Crystal record: Mo2Ru3Al (Cmmm)

This crystal was derived from Nb2Ru3Al (Cmmm) by replacing Nb by Mo.

How was it computed?
We optimised the atoms and lattice with plane-wave r2SCAN, keeping the symmetry. For comparison we relaxed it with the hybrid HSE06.

Computing times, on virtual CPUs of a shared AMD EPYC server
Method | k-points | One run
r2SCAN | 9×9×13 | 78 s on 1 CPU
r2SCAN+SOC | 9×9×13 | 77 s on 2 CPUs
HSE06 | 7×7×11 | 42 s on 6 CPUs
One run is the wall time to compute the 6-atom cell from scratch, at fixed geometry with those k-points, plus any analysis of its bands, orbitals and charges, which differs between methods.

A machine-learned potential finds that this structure, once disturbed, distorts and gains at least 27 meV per atom. The plasma energy is the unscreened one, from the bands' slopes on the Fermi surface, which was sampled on a fine grid of its own, and not on the k-mesh. It is not the plasmon's energy, which is shifted by transitions between bands. Among metals that have been measured, Drude fits to optical data mostly come within 10% of such values for simple and noble metals. They are up to about 40% lower for transition metals and their compounds, and lower still for strongly correlated ones. The mean over directions is a root mean square. The product ρλ of resistivity and mean free path follows from the Fermi surface alone, which was sampled on a fine grid of its own, and not on the k-mesh. It assumes one mean free path λ for all electrons, and gives neither ρ nor λ by itself. The smaller it is, the less resistivity a thin film's or wire's surfaces add. As a guide to real films it is rough: among metals that have been measured, fits to resistivity against thickness match it for some, and are larger for most, at times tenfold. The mean over directions is a harmonic one. HSE06 tends to make a metal's bands too wide and its moments too large, so a GGA is often nearer to measurement.

What does the calculation predict?
Formation energy (eV/atom): r2SCAN gives −0.176, HSE06 gives −0.223
Volume per atom (Å³): r2SCAN gives 14.18, HSE06 gives 13.95
Drude plasma energy (mean over directions), in eV: r2SCAN gives 5.21
Resistivity times mean free path, ρλ (mean over directions), in 10⁻¹⁶ Ω m²: r2SCAN gives 8.4

It has no band gap in r2SCAN, and the states at the Fermi level are mainly Mo d and Ru d. It has none in HSE06 either.

What is known of its stability?
At 0 K, PBEsol in a DFT program finds it unstable, with imaginary vibration at the zone centre (down to 43i cm⁻¹).

Where are the atoms?
The crystal is orthorhombic (Cmmm). Its primitive cell in JSON:
{"lattice_angstrom": [[2.1444, -6.6543, 0.0], [2.1444, 6.6543, 0.0], [0.0, 0.0, 2.9808]], "species": ["Al", "Mo", "Mo", "Ru", "Ru", "Ru"], "fractional": [[0.0, 0.0, 0.0], [0.6734, 0.3266, 0.0], [0.3266, 0.6734, 0.0], [0.5, 0.5, 0.5], [0.8459, 0.1541, 0.5], [0.1541, 0.8459, 0.5]]}